Relaxed structures: La9InAl2

In La9InAl2, one La atom in 18 (site 3 of 4) was replaced by Sr, Y or Zr. All runs used one cell of 24 atoms, in which the atoms and the lattice relaxed.

La9InAl2 (P4/mmm), relaxed in r2SCAN (VASP):
{"group": "P4/mmm", "cell": {"a": 5.011, "c": 15.072}, "sites": [["Al", "2h", 0.5, 0.5, 0.3345], ["In", "1c", 0.5, 0.5, 0], ["La", "1a", 0, 0, 0], ["La", "2e", 0, 0.5, 0.5], ["La", "2g", 0, 0, 0.3373], ["La", "4i", 0, 0.5, 0.1716]]}

La9InAl2 (P4/mmm), relaxed in PBEsol (GPAW):
{"group": "P4/mmm", "cell": {"a": 4.914, "c": 14.763}, "sites": [["Al", "2h", 0.5, 0.5, 0.3348], ["In", "1c", 0.5, 0.5, 0], ["La", "1a", 0, 0, 0], ["La", "2e", 0, 0.5, 0.5], ["La", "2g", 0, 0, 0.3354], ["La", "4i", 0, 0.5, 0.1708]]}

La9InAl2 (P4/mmm), relaxed in SCAN+rVV10 (VASP):
{"group": "P4/mmm", "cell": {"a": 4.976, "c": 14.978}, "sites": [["Al", "2h", 0.5, 0.5, 0.3343], ["In", "1c", 0.5, 0.5, 0], ["La", "1a", 0, 0, 0], ["La", "2e", 0, 0.5, 0.5], ["La", "2g", 0, 0, 0.3363], ["La", "4i", 0, 0.5, 0.1708]]}

La9InAl2 (P4/mmm), relaxed in AM05 (SIESTA):
{"group": "P4/mmm", "cell": {"a": 4.959, "c": 14.917}, "sites": [["Al", "2h", 0.5, 0.5, 0.3348], ["In", "1c", 0.5, 0.5, 0], ["La", "1a", 0, 0, 0], ["La", "2e", 0, 0.5, 0.5], ["La", "2g", 0, 0, 0.3357], ["La", "4i", 0, 0.5, 0.171]]}

Y substituting for La (site 3 of 4) in La9InAl2 (P4/mmm), 1 in 18, relaxed in r2SCAN (VASP):
{"group": "I4mm", "cell": {"a": 7.048, "c": 30.306}, "sites": [["Al", "4b", 0, 0.5, 0.1677], ["Al", "4b", 0, 0.5, 0.3327], ["In", "4b", 0, 0.5, 0], ["La", "2a", 0, 0, 0.3328], ["La", "2a", 0, 0, 0.5006], ["La", "2a", 0, 0, 0.6657], ["La", "2a", 0, 0, 0.8331], ["La", "2a", 0, 0, 0.997], ["La", "8c", 0.2396, 0.2396, 0.0859], ["La", "8c", 0.249, 0.249, 0.9142], ["La", "8c", 0.2493, 0.2493, 0.7499], ["Y", "2a", 0, 0, 0.1704]]}

Y substituting for La (site 3 of 4) in La9InAl2 (P4/mmm), 1 in 18, relaxed in PBEsol (GPAW):
{"group": "I4mm", "cell": {"a": 6.92, "c": 29.626}, "sites": [["Al", "4b", 0, 0.5, 0.1675], ["Al", "4b", 0, 0.5, 0.3326], ["In", "4b", 0, 0.5, 0], ["La", "2a", 0, 0, 0.332], ["La", "2a", 0, 0, 0.5011], ["La", "2a", 0, 0, 0.6667], ["La", "2a", 0, 0, 0.8325], ["La", "2a", 0, 0, 0.9989], ["La", "8c", 0.2455, 0.2455, 0.0858], ["La", "8c", 0.249, 0.249, 0.2496], ["La", "8c", 0.2495, 0.2495, 0.4146], ["Y", "2a", 0, 0, 0.1685]]}

Y substituting for La (site 3 of 4) in La9InAl2 (P4/mmm), 1 in 18, relaxed in SCAN+rVV10 (VASP):
{"group": "I4mm", "cell": {"a": 6.998, "c": 30.114}, "sites": [["Al", "4b", 0, 0.5, 0.1679], ["Al", "4b", 0, 0.5, 0.3328], ["In", "4b", 0, 0.5, 0.4999], ["La", "2a", 0, 0, 0.3315], ["La", "2a", 0, 0, 0.5039], ["La", "2a", 0, 0, 0.6632], ["La", "2a", 0, 0, 0.8336], ["La", "2a", 0, 0, 0.9955], ["La", "8c", 0.2337, 0.2337, 0.0855], ["La", "8c", 0.2475, 0.2475, 0.7499], ["La", "8c", 0.249, 0.249, 0.4145], ["Y", "2a", 0, 0, 0.1718]]}

Y substituting for La (site 3 of 4) in La9InAl2 (P4/mmm), 1 in 18, relaxed in AM05 (SIESTA):
{"group": "I4mm", "cell": {"a": 6.983, "c": 29.877}, "sites": [["Al", "4b", 0, 0.5, 0.1675], ["Al", "4b", 0, 0.5, 0.3325], ["In", "4b", 0, 0.5, 0.0002], ["La", "2a", 0, 0, 0.3323], ["La", "2a", 0, 0, 0.501], ["La", "2a", 0, 0, 0.6674], ["La", "2a", 0, 0, 0.8317], ["La", "2a", 0, 0, 0.9995], ["La", "8c", 0.2469, 0.2469, 0.0862], ["La", "8c", 0.248, 0.248, 0.2493], ["La", "8c", 0.2498, 0.2498, 0.4145], ["Y", "2a", 0, 0, 0.168]]}
